Ga2TeSe (Pnma)

The starting structure is that of GaSe (P6_3/mmc), with 1/2 of the Se replaced by Te in one ordered arrangement.

The geometry is from HSE06+D3 (VASP, 450 eV cutoff) under symmetry constraints. Single-point runs followed with the hybrid HISS+SOC (our DFT code). Values from r2SCAN+D3(BJ) (our DFT code) follow a separate relaxation.

Computing times, on virtual CPUs of a shared AMD EPYC server
Method | k-points | One run
HSE06+D3 (VASP) | 1×4×3 | not given
r2SCAN+D3(BJ) (our DFT code) | 2×6×4 | 82 s on 2 CPUs
r2SCAN+rVV10 (VASP) | 2×6×4 | not given
TASK (VASP) | 2×6×4 | not given
HISS+SOC (our DFT code) | 1×4×3 | 3.6 min on 8 CPUs
One run is the wall time to compute the 16-atom cell from scratch, at fixed geometry with those k-points, plus any analysis of its bands, orbitals and charges, which differs between methods. Semilocal runs correct the energies, forces and stresses of HSE06+D3 (VASP) and HISS+SOC (our DFT code) for a coarse k-mesh, and a single run's time leaves them out.

HSE06+D3 (VASP): In tests on layered crystals, this functional mostly had a layer's own lattice within 1%, but put the layers 2 to 3% too far apart. HISS is a doubly range-separated hybrid on PBE, with exact exchange only at middle range. The HSE06+D3 k-mesh is coarse, which can put its gap about 0.05 eV off. A review of the runs doubts the harmonic-mean electron mass from HSE06+D3 (VASP), as the k-mesh, or the interpolation on it, may be too coarse.

The crystal is orthorhombic (Pnma). Its primitive cell in extended XYZ format, in Å:
16
Lattice="16.9899 0 0 0 3.9218 0 0 0 6.7706" pbc="T T T"
Ga 3.022 2.941 0.491
Ga 11.523 0.98 6.359
Ga 13.968 0.98 6.28
Ga 5.467 2.941 0.411
Ga 3.028 0.98 3.796
Ga 11.517 2.941 2.894
Ga 13.962 2.941 2.974
Ga 5.473 0.98 3.876
Se 10.436 2.941 0.679
Se 6.554 0.98 6.092
Se 1.941 2.941 2.707
Se 15.049 0.98 4.064
Te 1.699 0.98 6.094
Te 15.291 2.941 0.677
Te 10.194 0.98 4.062
Te 6.796 2.941 2.709

At 0 K, rVV10 in our DFT code finds no imaginary vibration at the zone centre.

Property | Method and value
Band gap (eV) | HSE06+D3 gives 1.39, r2SCAN+D3(BJ) gives 0.98, HISS+SOC gives 1.56
Formation energy (eV/atom) | r2SCAN+D3(BJ) gives −0.531
Volume per atom (Å³) | HSE06+D3 gives 28.20, r2SCAN+D3(BJ) gives 27.89
Harmonic-mean electron mass (m_e) | HSE06+D3 gives 0.251

In HSE06+D3 the gap is direct; the valence edge is mainly Te p and Se p. rVV10 in the program VASP disagrees on the band gap, giving 0.13 eV. PBEsol+D3 in the program GPAW disagrees on the band gap, giving 0.33 eV.